GaAl2P2Sb (Imm2)

GaAl2P2Sb was built from GaAl2P2As (Imm2; itself made from AlP by substitution) by replacing As by Sb.

We optimised the atoms and lattice with plane-wave PBEsol in VASP, keeping the symmetry. We then ran G0W0@PBE (VASP) on the result. For comparison we relaxed it with the machine-learned potential PET-OMat-S.

Computing times, on virtual CPUs of a shared server
Method | k-points | One run
PBEsol (VASP) | 6×6×6 | not given
r2SCAN (VASP) | 6×6×6 | not given
HSE06@PBE (GPAW) | 3×3×3 | 3.7 min on 2 CPUs
G0W0@PBE (VASP) | 3×3×3 | not given
PET-OMat-S | n/a | under 1 s on 1 CPU
One run is the wall time to compute the 6-atom cell from scratch, at fixed geometry with those k-points, plus any analysis of its bands, orbitals and charges, which differs between methods.

The G0W0@PBE gap is rough, as its k-mesh is coarse. The formation energy's elemental references include orthorhombic P.

Property | Method and value
Band gap (eV) | PBEsol gives 0.67, G0W0@PBE gives 1.48
Formation energy (eV/atom) | PBEsol gives −0.331, PET-OMat-S gives −0.373
Volume per atom (Å³) | PBEsol gives 22.96, PET-OMat-S gives 23.65
Bulk modulus (GPa) | PBEsol gives 73, PET-OMat-S gives 66
Harmonic-mean electron mass (m_e) | PBEsol gives 0.163
Harmonic-mean hole mass (m_e) | PBEsol gives 0.23

In PBEsol the gap is direct; the valence edge is mainly Sb p and P p. Local-orbital vdW-DF in the program SIESTA disagrees on the formation energy, giving −0.495 eV/atom.

At 0 K, PBEsol finds no imaginary vibration at the zone centre.

data_GaAl2P2Sb
_symmetry_space_group_name_H-M 'Imm2'
_symmetry_Int_Tables_number 44
_cell_length_a 4.025
_cell_length_b 4.029
_cell_length_c 16.987
_cell_angle_alpha 90
_cell_angle_beta 90
_cell_angle_gamma 90
loop_
_atom_site_label
_atom_site_fract_x
_atom_site_fract_y
_atom_site_fract_z
Al1 0 0 0.9869
Al2 0 0 0.3329
P1 0.5 0 0.4098
P2 0 0.5 0.2566
Ga1 0 0 0.6795
Sb1 0.5 0 0.0843

Ga has 2 P at 2.40 and 2 Sb at 2.58 Å.